Relaxed structures: BaRhCu2

One point defect at a time was put into BaRhCu2: Rh-on-Cu antisite (site 2 of 2); Rh vacancy; Ba vacancy. The perfect cell has 32 atoms. Its lattice was held, and the atoms relaxed.

BaRhCu2 (R3m), relaxed in PBEsol:
{"group": "R3m", "cell": {"a": 4.285, "c": 15.945}, "sites": [["Ba", "3a", 0, 0, 0.9991], ["Cu", "3a", 0, 0, 0.1827], ["Cu", "3a", 0, 0, 0.497], ["Rh", "3a", 0, 0, 0.816]]}

A neutral Rh-on-Cu antisite (site 2 of 2) in BaRhCu2 (R3m), 32-atom cell, relaxed in r2SCAN:
{"group": "R3m", "cell": {"a": 8.63, "c": 32.409}, "sites": [["Ba", "3a", 0, 0, 0.501], ["Ba", "3a", 0, 0, 0.9994], ["Ba", "9b", 0.0001, 0.5, 0.0008], ["Ba", "9b", 0.0059, 0.503, 0.5003], ["Cu", "3a", 0, 0, 0.2493], ["Cu", "3a", 0, 0, 0.4096], ["Cu", "3a", 0, 0, 0.7506], ["Cu", "9b", 0.004, 0.502, 0.2529], ["Cu", "9b", 0.1667, 0.3334, 0.0849], ["Cu", "9b", 0.1667, 0.3334, 0.2429], ["Cu", "9b", 0.1667, 0.3335, 0.7423], ["Rh", "3a", 0, 0, 0.0899], ["Rh", "3a", 0, 0, 0.5929], ["Rh", "3a", 0, 0, 0.91], ["Rh", "9b", 0.1667, 0.3334, 0.4245], ["Rh", "9b", 0.1688, 0.3375, 0.9239]]}

A neutral Rh-on-Cu antisite (site 2 of 2) in BaRhCu2 (R3m), 32-atom cell, relaxed in PBEsol:
{"group": "R3m", "cell": {"a": 8.57, "c": 31.89}, "sites": [["Ba", "3a", 0, 0, 0.5011], ["Ba", "3a", 0, 0, 0.9995], ["Ba", "9b", 0.0001, 0.5001, 0.0007], ["Ba", "9b", 0.0061, 0.503, 0.5002], ["Cu", "3a", 0, 0, 0.2488], ["Cu", "3a", 0, 0, 0.4092], ["Cu", "3a", 0, 0, 0.7504], ["Cu", "9b", 0.0039, 0.5019, 0.2529], ["Cu", "9b", 0.1667, 0.3334, 0.0849], ["Cu", "9b", 0.1667, 0.3334, 0.7418], ["Cu", "9b", 0.1669, 0.3339, 0.2423], ["Rh", "3a", 0, 0, 0.0906], ["Rh", "3a", 0, 0, 0.594], ["Rh", "3a", 0, 0, 0.9097], ["Rh", "9b", 0.1667, 0.3334, 0.4251], ["Rh", "9b", 0.1688, 0.3376, 0.9244]]}

A neutral Rh vacancy in BaRhCu2 (R3m), 32-atom cell, relaxed in r2SCAN:
{"group": "R3m", "cell": {"a": 8.63, "c": 32.409}, "sites": [["Ba", "3a", 0, 0, 0.5087], ["Ba", "3a", 0, 0, 0.9994], ["Ba", "9b", 0.0078, 0.5039, 0.0011], ["Ba", "9b", 0.167, 0.3341, 0.8329], ["Cu", "3a", 0, 0, 0.2539], ["Cu", "3a", 0, 0, 0.413], ["Cu", "3a", 0, 0, 0.7491], ["Cu", "3a", 0, 0, 0.9078], ["Cu", "9b", 0.0026, 0.5013, 0.909], ["Cu", "9b", 0.0029, 0.5015, 0.25], ["Cu", "9b", 0.1668, 0.3337, 0.7414], ["Cu", "9b", 0.1668, 0.3337, 0.0854], ["Rh", "3a", 0, 0, 0.0903], ["Rh", "9b", 0.0019, 0.501, 0.5911], ["Rh", "9b", 0.1671, 0.3342, 0.4246]]}

A neutral Rh vacancy in BaRhCu2 (R3m), 32-atom cell, relaxed in PBEsol:
{"group": "R3m", "cell": {"a": 8.57, "c": 31.89}, "sites": [["Ba", "3a", 0, 0, 0.508], ["Ba", "3a", 0, 0, 0.9996], ["Ba", "9b", 0.0079, 0.504, 0.001], ["Ba", "9b", 0.167, 0.3339, 0.833], ["Cu", "3a", 0, 0, 0.2538], ["Cu", "3a", 0, 0, 0.4123], ["Cu", "3a", 0, 0, 0.7491], ["Cu", "3a", 0, 0, 0.9077], ["Cu", "9b", 0.0021, 0.501, 0.9084], ["Cu", "9b", 0.0042, 0.5021, 0.2498], ["Cu", "9b", 0.1668, 0.3336, 0.741], ["Cu", "9b", 0.1668, 0.3337, 0.0853], ["Rh", "3a", 0, 0, 0.0911], ["Rh", "9b", 0.002, 0.501, 0.5918], ["Rh", "9b", 0.1671, 0.3342, 0.4253]]}

A neutral Ba vacancy in BaRhCu2 (R3m), 32-atom cell, relaxed in r2SCAN:
{"group": "R3m", "cell": {"a": 8.63, "c": 32.409}, "sites": [["Ba", "3a", 0, 0, 0.4998], ["Ba", "9b", 0.0009, 0.5004, 0.0001], ["Ba", "9b", 0.0014, 0.5007, 0.5003], ["Cu", "3a", 0, 0, 0.2496], ["Cu", "3a", 0, 0, 0.4088], ["Cu", "3a", 0, 0, 0.7507], ["Cu", "3a", 0, 0, 0.923], ["Cu", "9b", 0.0007, 0.5003, 0.7528], ["Cu", "9b", 0.167, 0.3341, 0.5848], ["Cu", "9b", 0.1674, 0.3349, 0.2416], ["Cu", "9b", 0.1682, 0.3365, 0.7426], ["Rh", "3a", 0, 0, 0.0928], ["Rh", "3a", 0, 0, 0.5899], ["Rh", "9b", 0.1669, 0.3339, 0.4238], ["Rh", "9b", 0.1684, 0.3367, 0.9223]]}

A neutral Ba vacancy in BaRhCu2 (R3m), 32-atom cell, relaxed in PBEsol:
{"group": "R3m", "cell": {"a": 8.57, "c": 31.89}, "sites": [["Ba", "3a", 0, 0, 0.4999], ["Ba", "9b", 0.0011, 0.5006, 0.9999], ["Ba", "9b", 0.0017, 0.5008, 0.5002], ["Cu", "3a", 0, 0, 0.249], ["Cu", "3a", 0, 0, 0.4084], ["Cu", "3a", 0, 0, 0.7504], ["Cu", "3a", 0, 0, 0.9233], ["Cu", "9b", 0.0006, 0.5003, 0.753], ["Cu", "9b", 0.1671, 0.3341, 0.5849], ["Cu", "9b", 0.1675, 0.335, 0.241], ["Cu", "9b", 0.1683, 0.3366, 0.7421], ["Rh", "3a", 0, 0, 0.0934], ["Rh", "3a", 0, 0, 0.5907], ["Rh", "9b", 0.167, 0.3339, 0.4244], ["Rh", "9b", 0.1685, 0.3369, 0.9229]]}
